Relaxed structures: HfO2

In HfO2, a fraction x of the Hf atoms was replaced by Zr. Every composition used one cell of 12 atoms with 4 of these sites, and the atoms and the lattice relaxed.

HfO2 (P42/nmc), relaxed in PBEsol (VASP):
{"group": "P4_2/nmc", "origin": 2, "cell": {"a": 3.552, "c": 5.131}, "sites": [["Hf", "2a", 0.25, 0.75, 0.25], ["O", "4d", 0.25, 0.25, 0.4524]]}

HfO2 (P42/nmc), relaxed in LDA (ABINIT):
{"group": "P4_2/nmc", "origin": 2, "cell": {"a": 3.511, "c": 5.058}, "sites": [["Hf", "2a", 0.25, 0.75, 0.25], ["O", "4d", 0.25, 0.25, 0.4548]]}

HfO2 (P42/nmc), relaxed in MS0 (VASP):
{"group": "P4_2/nmc", "origin": 2, "cell": {"a": 3.559, "c": 5.206}, "sites": [["Hf", "2a", 0.25, 0.75, 0.25], ["O", "4d", 0.25, 0.25, 0.4418]]}

Hf3ZrO8 (I-42m), relaxed in PBEsol (VASP):
{"group": "I-42m", "cell": {"a": 5.036, "c": 10.285}, "sites": [["Hf", "2b", 0, 0, 0.5], ["Hf", "4d", 0, 0.5, 0.25], ["O", "8i", 0.2482, 0.2482, 0.6017], ["O", "8i", 0.2499, 0.2499, 0.3506], ["Zr", "2a", 0, 0, 0]]}

Hf3ZrO8 (I-42m), relaxed in MS0 (VASP):
{"group": "I-42m", "cell": {"a": 5.048, "c": 10.445}, "sites": [["Hf", "2b", 0, 0, 0.5], ["Hf", "4d", 0, 0.5, 0.25], ["O", "8i", 0.247, 0.247, 0.5965], ["O", "8i", 0.248, 0.248, 0.8452], ["Zr", "2a", 0, 0, 0]]}

HfZrO4 (I41/a), relaxed in LDA (ABINIT):
{"group": "I4_1/a", "origin": 2, "cell": {"a": 4.997, "c": 10.168}, "sites": [["Hf", "4b", 0, 0.25, 0.625], ["O", "16f", 0.2456, 0.0018, 0.7279], ["Zr", "4a", 0, 0.25, 0.125]]}

HfZrO4 (I41/a), relaxed in MS0 (VASP):
{"group": "I4_1/a", "origin": 2, "cell": {"a": 5.064, "c": 10.477}, "sites": [["Hf", "4b", 0, 0.25, 0.625], ["O", "16f", 0.2443, 0.0007, 0.7208], ["Zr", "4a", 0, 0.25, 0.125]]}

HfZr3O8 (I-42m), relaxed in PBEsol (VASP):
{"group": "I-42m", "cell": {"a": 5.06, "c": 10.33}, "sites": [["Hf", "2b", 0, 0, 0.5], ["O", "8i", 0.2482, 0.2482, 0.3994], ["O", "8i", 0.2499, 0.2499, 0.6483], ["Zr", "2a", 0, 0, 0], ["Zr", "4d", 0, 0.5, 0.25]]}

HfZr3O8 (I-42m), relaxed in MS0 (VASP):
{"group": "I-42m", "cell": {"a": 5.08, "c": 10.507}, "sites": [["Hf", "2b", 0, 0, 0.5], ["O", "8i", 0.2466, 0.2466, 0.4047], ["O", "8i", 0.247, 0.247, 0.1535], ["Zr", "2a", 0, 0, 0], ["Zr", "4d", 0, 0.5, 0.25]]}

ZrO2 (P42/nmc), relaxed in MS0 (VASP):
{"group": "P4_2/nmc", "origin": 2, "cell": {"a": 3.603, "c": 5.267}, "sites": [["O", "4d", 0.25, 0.25, 0.4418], ["Zr", "2a", 0.25, 0.75, 0.25]]}
